Relaxed structures: PbSe

Films of PbSe with (001) faces were cut to different thicknesses. Each has the bulk's composition, and bare surfaces. The in-plane lattice was held at the bulk's, and all atoms relaxed.

The (001) surface of PbSe (Fm-3m), 6.2 Å film, relaxed in r2SCAN (our DFT code):
4
Lattice="4.3684 0 0 0 4.3684 0 0 0 16.1211" pbc="T T F"
Pb 2.184 2.184 6.647
Se 0 0 6.682
Se 2.184 2.184 9.439
Pb 0 0 9.474

The (001) surface of PbSe (Fm-3m), 6.2 Å film, relaxed in PBE (our DFT code):
4
Lattice="4.3965 0 0 0 4.3965 0 0 0 16.1211" pbc="T T F"
Se 0 0 6.615
Pb 2.198 2.198 6.677
Pb 0 0 9.444
Se 2.198 2.198 9.507

The (001) surface of PbSe (Fm-3m), 6.2 Å film, relaxed in LDA (Quantum ESPRESSO):
4
Lattice="4.2677 0 0 0 4.2677 0 0 0 16.1211" pbc="T T F"
Se 0 0 6.655
Pb 2.134 2.134 6.694
Pb 0 0 9.428
Se 2.134 2.134 9.466

The (001) surface of PbSe (Fm-3m), 6.2 Å film, relaxed in rSCAN (VASP):
4
Lattice="4.3568 0 0 0 4.3568 0 0 0 16.1211" pbc="T T F"
Pb 2.178 2.178 6.649
Se 0 0 6.673
Se 2.178 2.178 9.448
Pb 0 0 9.472

The (001) surface of PbSe (Fm-3m), 9.4 Å film, relaxed in r2SCAN (our DFT code):
6
Lattice="4.3684 0 0 0 4.3684 0 0 0 19.2423" pbc="T T F"
Se 0 0 6.605
Pb 2.184 2.184 6.665
Pb 0 0 9.621
Se 2.184 2.184 9.621
Se 0 0 12.637
Pb 2.184 2.184 12.578

The (001) surface of PbSe (Fm-3m), 9.4 Å film, relaxed in PBE (our DFT code):
6
Lattice="4.3965 0 0 0 4.3965 0 0 0 19.2423" pbc="T T F"
Se 0 0 6.573
Pb 2.198 2.198 6.647
Pb 0 0 9.621
Se 2.198 2.198 9.621
Pb 2.198 2.198 12.595
Se 0 0 12.669

The (001) surface of PbSe (Fm-3m), 9.4 Å film, relaxed in LDA (Quantum ESPRESSO):
6
Lattice="4.2677 0 0 0 4.2677 0 0 0 19.2423" pbc="T T F"
Se 0 0 6.663
Pb 2.134 2.134 6.715
Pb 0 0 9.621
Se 2.134 2.134 9.621
Pb 2.134 2.134 12.527
Se 0 0 12.579

The (001) surface of PbSe (Fm-3m), 9.4 Å film, relaxed in rSCAN (VASP):
6
Lattice="4.3568 0 0 0 4.3568 0 0 0 19.2423" pbc="T T F"
Se 0 0 6.611
Pb 2.178 2.178 6.667
Pb 0 0 9.621
Se 2.178 2.178 9.621
Se 0 0 12.631
Pb 2.178 2.178 12.575

The (001) surface of PbSe (Fm-3m), 12.5 Å film, relaxed in r2SCAN (our DFT code):
8
Lattice="4.3684 0 0 0 4.3684 0 0 0 22.3634" pbc="T T F"
Se 0 0 6.622
Pb 2.184 2.184 6.642
Pb 0 0 9.486
Se 2.184 2.184 9.487
Se 0 0 12.876
Pb 2.184 2.184 12.877
Pb 0 0 15.722
Se 2.184 2.184 15.742

The (001) surface of PbSe (Fm-3m), 12.5 Å film, relaxed in PBE (our DFT code):
8
Lattice="4.3965 0 0 0 4.3965 0 0 0 22.3634" pbc="T T F"
Se 0 0 6.559
Pb 2.198 2.198 6.639
Pb 0 0 9.461
Se 2.198 2.198 9.516
Se 0 0 12.847
Pb 2.198 2.198 12.902
Pb 0 0 15.724
Se 2.198 2.198 15.805

The (001) surface of PbSe (Fm-3m), 12.5 Å film, relaxed in LDA (Quantum ESPRESSO):
8
Lattice="4.2677 0 0 0 4.2677 0 0 0 22.3634" pbc="T T F"
Se 0 0 6.713
Pb 2.134 2.134 6.781
Pb 0 0 9.572
Se 2.134 2.134 9.613
Se 0 0 12.75
Pb 2.134 2.134 12.791
Pb 0 0 15.582
Se 2.134 2.134 15.65

The (001) surface of PbSe (Fm-3m), 12.5 Å film, relaxed in rSCAN (VASP):
8
Lattice="4.3568 0 0 0 4.3568 0 0 0 22.3634" pbc="T T F"
Se 0 0 6.633
Pb 2.178 2.178 6.66
Pb 0 0 9.507
Se 2.178 2.178 9.515
Se 0 0 12.848
Pb 2.178 2.178 12.856
Pb 0 0 15.703
Se 2.178 2.178 15.73

The (001) surface of PbSe (Fm-3m), 15.6 Å film, relaxed in r2SCAN (our DFT code):
10
Lattice="4.3684 0 0 0 4.3684 0 0 0 25.4845" pbc="T T F"
Se 0 0 6.644
Pb 2.184 2.184 6.697
Pb 0 0 9.577
Se 2.184 2.184 9.597
Se 0 0 12.742
Pb 2.184 2.184 12.742
Pb 0 0 15.907
Se 2.184 2.184 15.887
Se 0 0 18.84
Pb 2.184 2.184 18.787

The (001) surface of PbSe (Fm-3m), 15.6 Å film, relaxed in PBE (our DFT code):
10
Lattice="4.3965 0 0 0 4.3965 0 0 0 25.4845" pbc="T T F"
Se 0 0 6.586
Pb 2.198 2.198 6.667
Pb 0 0 9.553
Se 2.198 2.198 9.589
Se 0 0 12.742
Pb 2.198 2.198 12.742
Pb 0 0 15.932
Se 2.198 2.198 15.896
Pb 2.198 2.198 18.818
Se 0 0 18.899

The (001) surface of PbSe (Fm-3m), 15.6 Å film, relaxed in LDA (Quantum ESPRESSO):
10
Lattice="4.2677 0 0 0 4.2677 0 0 0 25.4845" pbc="T T F"
Se 0 0 6.77
Pb 2.134 2.134 6.827
Pb 0 0 9.668
Se 2.134 2.134 9.691
Se 0 0 12.742
Pb 2.134 2.134 12.742
Pb 0 0 15.817
Se 2.134 2.134 15.793
Se 0 0 18.715
Pb 2.134 2.134 18.658

The (001) surface of PbSe (Fm-3m), 15.6 Å film, relaxed in rSCAN (VASP):
10
Lattice="4.3568 0 0 0 4.3568 0 0 0 25.4845" pbc="T T F"
Se 0 0 6.657
Pb 2.178 2.178 6.709
Pb 0 0 9.591
Se 2.178 2.178 9.612
Se 0 0 12.742
Pb 2.178 2.178 12.742
Pb 0 0 15.893
Se 2.178 2.178 15.873
Se 0 0 18.827
Pb 2.178 2.178 18.775
